Crystal record: Mn2Fe5CoB4 (Pm)

The starting structure is that of Fe2B (I4/mcm), with 1/4 of the Fe replaced by Mn and 1/8 of the Fe replaced by Co in one ordered arrangement.

The geometry is from LDA (VASP, 520 eV cutoff) under symmetry constraints. Values from the machine-learned potential PET-OMat-S follow a separate relaxation.

Computing times, on virtual CPUs of a shared server
Method | k-points | One run
LDA (VASP) | 6×8×6 | 2.4 min on 16 CPUs
PET-OMat-S | n/a | under 1 s on 1 CPU
One run is the wall time to compute the 12-atom cell from scratch, at fixed geometry with those k-points, plus any analysis of its bands, orbitals and charges, which differs between methods.

The density of states is a broadened average over interpolated bands, and can be 20% or more from the value at the Fermi level itself. The formation energy's elemental references include antiferromagnetic fcc Mn. The spins were started parallel, and another order may lie lower.

Property | Method and value
Formation energy (eV/atom) | LDA gives −0.423, PET-OMat-S gives −0.305
Spin moment per atom (μB) | LDA gives 0.56
Volume per atom (Å³) | LDA gives 8.25, PET-OMat-S gives 8.97
Bulk modulus (GPa) | PET-OMat-S gives 160
Density of states within 0.4 eV of E_F (states/eV per atom) | LDA gives 1.05

It has no band gap in LDA, and the states at the Fermi level are mainly Fe d and Mn d. In Quantum ESPRESSO, LDA gives a spin moment per atom of 0.62 μB.

At 0 K, PET-OMat-S finds no imaginary vibration at the zone centre.

The crystal is monoclinic (Pm). Its primitive cell in extended XYZ format, in Å:
12
Lattice="4.971 0 -0.0235 0 4.0122 0 -0.0235 0 4.9613" pbc="T T T"
B 4.935 3.002 4.916
B 4.935 1.01 4.916
B 2.481 1.009 2.486
B 2.481 3.003 2.486
Mn 0.772 2.006 1.695
Mn 4.189 0 1.671
Fe 0.783 0 3.249
Fe 4.183 2.006 3.223
Fe 1.655 2.006 4.164
Fe 3.282 2.006 0.801
Fe 1.664 0 0.807
Co 3.273 0 4.148